Bi2RuAlO6 (Pmm2)

Bi2RuAlO6 was derived from Bi2RuFeO6 (Pmm2; itself made from BiFeO3 by substitution) by replacing Fe by Al.

The geometry is from PBE (VASP, 520 eV cutoff) under symmetry constraints. Single-point runs followed with r2SCAN (VASP). Values from the machine-learned potential PET-OMat-S follow a separate relaxation.

Computing times, on virtual CPUs of a shared server
Method | k-points | One run
PBE (VASP) | 9×4×7 | 2.7 min on 8 CPUs
r2SCAN (VASP) | 9×4×7 | 9 min on 6 CPUs
PET-OMat-S | n/a | under 1 s on 1 CPU
One run is the wall time to compute the 10-atom cell from scratch, at fixed geometry with those k-points, plus any analysis of its bands, orbitals and charges, which differs between methods.

A machine-learned potential finds that this structure, once disturbed, distorts and gains at least 60 meV per atom. The density of states is a broadened average over interpolated bands, and can be 20% or more from the value at the Fermi level itself. PBE often misses the gap of magnetic compounds like this one. The spins were started parallel, and another order may lie lower.

Method | Formation energy (eV/atom) | Spin moment per atom (μB) | Volume per atom (Å³) | Density of states at E_F (states/eV per atom)
PBE | −1.414 | 0.11 | 12.33 | 0.27
PET-OMat-S | n/a | n/a | 12.24 | n/a
r2SCAN | n/a | 0.11 | n/a | 0.20

It has no band gap in PBE, and the states at the Fermi level are mainly Ru d.

At 0 K, PET-OMat-S finds it unstable, with imaginary vibration at the zone centre (down to 96i cm⁻¹).

The crystal is orthorhombic (Pmm2). Its primitive cell in POSCAR format:
Bi2RuAlO6
1.0
0 3.912 0
0 0 7.7885
4.0471 0 0
O Al Ru Bi
6 1 1 2
Direct
0 0 0.1144
0 0.2376 0.6444
0.5 0 0.6408
0 0.5 0.0908
0 0.7624 0.6444
0.5 0.5 0.6518
0 0 0.5663
0 0.5 0.5865
0.5 0.2413 0.9883
0.5 0.7587 0.9883